Relaxed structures: LaAu

Films of LaAu with (110) faces were cut to different thicknesses. Each has the bulk's composition, and bare surfaces. The in-plane lattice was held at the bulk's, and all atoms relaxed.

The (110) surface of LaAu (Pm-3m), 5.3 Å film, relaxed in PBEsol (Quantum ESPRESSO):
4
Lattice="3.7152 0 0 0 5.2541 0 0 0 15.6254" pbc="T T F"
La 1.858 0 6.402
Au 0 2.627 6.872
Au 0 0 8.753
La 1.858 2.627 9.223

The (110) surface of LaAu (Pm-3m), 10.5 Å film, relaxed in PBEsol (Quantum ESPRESSO):
8
Lattice="3.7152 0 0 0 5.2541 0 0 0 20.8761" pbc="T T F"
La 1.858 0 6.404
Au 0 2.627 6.836
Au 0 0 8.814
La 1.858 2.627 9.283
La 1.858 0 11.593
Au 0 2.627 12.062
Au 0 0 14.04
La 1.858 2.627 14.472

The (110) surface of LaAu (Pm-3m), 15.8 Å film, relaxed in PBEsol (Quantum ESPRESSO):
12
Lattice="3.7152 0 0 0 5.2541 0 0 0 26.1268" pbc="T T F"
La 1.858 0 6.391
Au 0 2.627 6.814
Au 0 0 8.794
La 1.858 2.627 9.25
La 1.858 0 11.631
Au 0 2.627 11.973
Au 0 0 14.154
La 1.858 2.627 14.495
La 1.858 0 16.876
Au 0 2.627 17.333
Au 0 0 19.313
La 1.858 2.627 19.736

The (110) surface of LaAu (Pm-3m), 21.0 Å film, relaxed in PBEsol (Quantum ESPRESSO):
16
Lattice="3.7152 0 0 0 5.2541 0 0 0 31.3775" pbc="T T F"
La 1.858 0 6.375
Au 0 2.627 6.798
Au 0 0 8.786
La 1.858 2.627 9.234
La 1.858 0 11.608
Au 0 2.627 11.957
Au 0 0 14.137
La 1.858 2.627 14.474
La 1.858 0 16.904
Au 0 2.627 17.241
Au 0 0 19.421
La 1.858 2.627 19.769
La 1.858 0 22.143
Au 0 2.627 22.592
Au 0 0 24.58
La 1.858 2.627 25.002
